Relaxed structures: K3H2F

One point defect at a time was put into K3H2F: H vacancy; K vacancy (next to 4 F and 2 H). The perfect cell has 30 atoms. Its lattice was held, and the atoms relaxed.

K3H2F (I4/mmm), relaxed in PBEsol:
{"group": "I4/mmm", "cell": {"a": 3.873, "c": 16.438}, "sites": [["F", "2b", 0, 0, 0.5], ["H", "4e", 0, 0, 0.1654], ["K", "2a", 0, 0, 0], ["K", "4e", 0, 0, 0.3372]]}

K3H2F (I4/mmm), relaxed in r2SCAN+rVV10:
{"group": "I4/mmm", "cell": {"a": 3.866, "c": 16.429}, "sites": [["F", "2b", 0, 0, 0.5], ["H", "4e", 0, 0, 0.1654], ["K", "2a", 0, 0, 0], ["K", "4e", 0, 0, 0.3374]]}

A neutral H vacancy in K3H2F (I4/mmm), 30-atom cell, spin-polarized, relaxed in r2SCAN:
{"group": "I4", "cell": {"a": 8.711, "c": 16.551}, "sites": [["F", "2a", 0, 0, 0.098], ["F", "8c", 0.1008, 0.6984, 0.6007], ["H", "2a", 0, 0, 0.7668], ["H", "8c", 0.1003, 0.7007, 0.9347], ["H", "8c", 0.1007, 0.6987, 0.2646], ["K", "2a", 0, 0, 0.2566], ["K", "2a", 0, 0, 0.6044], ["K", "2a", 0, 0, 0.9371], ["K", "8c", 0.1017, 0.6988, 0.0998], ["K", "8c", 0.1019, 0.699, 0.7631], ["K", "8c", 0.1031, 0.6931, 0.4378]]}

A neutral H vacancy in K3H2F (I4/mmm), 30-atom cell, spin-polarized, relaxed in PBEsol:
{"group": "I4", "cell": {"a": 8.66, "c": 16.438}, "sites": [["F", "2a", 0, 0, 0.098], ["F", "8c", 0.1008, 0.6986, 0.6006], ["H", "2a", 0, 0, 0.7671], ["H", "8c", 0.1005, 0.7007, 0.9345], ["H", "8c", 0.1007, 0.6987, 0.2647], ["K", "2a", 0, 0, 0.2565], ["K", "2a", 0, 0, 0.6048], ["K", "2a", 0, 0, 0.9369], ["K", "8c", 0.1021, 0.6986, 0.0998], ["K", "8c", 0.1022, 0.6988, 0.7635], ["K", "8c", 0.1035, 0.6923, 0.4374]]}

A neutral H vacancy in K3H2F (I4/mmm), 30-atom cell, spin-polarized, relaxed in r2SCAN+rVV10:
{"group": "I4", "cell": {"a": 8.644, "c": 16.429}, "sites": [["F", "2a", 0, 0, 0.8979], ["F", "8c", 0.1008, 0.6984, 0.4007], ["H", "2a", 0, 0, 0.567], ["H", "8c", 0.1005, 0.7007, 0.7345], ["H", "8c", 0.1006, 0.6988, 0.0648], ["K", "2a", 0, 0, 0.0569], ["K", "2a", 0, 0, 0.4042], ["K", "2a", 0, 0, 0.7369], ["K", "8c", 0.1016, 0.699, 0.8998], ["K", "8c", 0.1017, 0.699, 0.5632], ["K", "8c", 0.1029, 0.6933, 0.2377]]}

A neutral K vacancy (next to 4 F and 2 H) in K3H2F (I4/mmm), 30-atom cell, spin-polarized, relaxed in r2SCAN:
{"group": "I4/m", "cell": {"a": 8.711, "c": 16.551}, "sites": [["F", "2b", 0, 0, 0.5], ["F", "8h", 0.1094, 0.6684, 0], ["H", "4e", 0, 0, 0.1779], ["H", "16i", 0.1019, 0.6997, 0.3323], ["K", "4e", 0, 0, 0.3434], ["K", "8h", 0.1162, 0.6972, 0.5], ["K", "16i", 0.0985, 0.7008, 0.1572]]}

A neutral K vacancy (next to 4 F and 2 H) in K3H2F (I4/mmm), 30-atom cell, spin-polarized, relaxed in PBEsol:
{"group": "I4/m", "cell": {"a": 8.66, "c": 16.438}, "sites": [["F", "2b", 0, 0, 0.5], ["F", "8h", 0.1097, 0.6694, 0], ["H", "4e", 0, 0, 0.1795], ["H", "16i", 0.1022, 0.6991, 0.3324], ["K", "4e", 0, 0, 0.3432], ["K", "8h", 0.1153, 0.6967, 0.5], ["K", "16i", 0.0983, 0.7018, 0.1575]]}

A neutral K vacancy (next to 4 F and 2 H) in K3H2F (I4/mmm), 30-atom cell, spin-polarized, relaxed in r2SCAN+rVV10:
{"group": "I4/m", "cell": {"a": 8.644, "c": 16.429}, "sites": [["F", "2b", 0, 0, 0.5], ["F", "8h", 0.1086, 0.6686, 0], ["H", "4e", 0, 0, 0.1768], ["H", "16i", 0.1016, 0.7001, 0.3319], ["K", "4e", 0, 0, 0.343], ["K", "8h", 0.1168, 0.6976, 0.5], ["K", "16i", 0.0982, 0.7009, 0.1573]]}
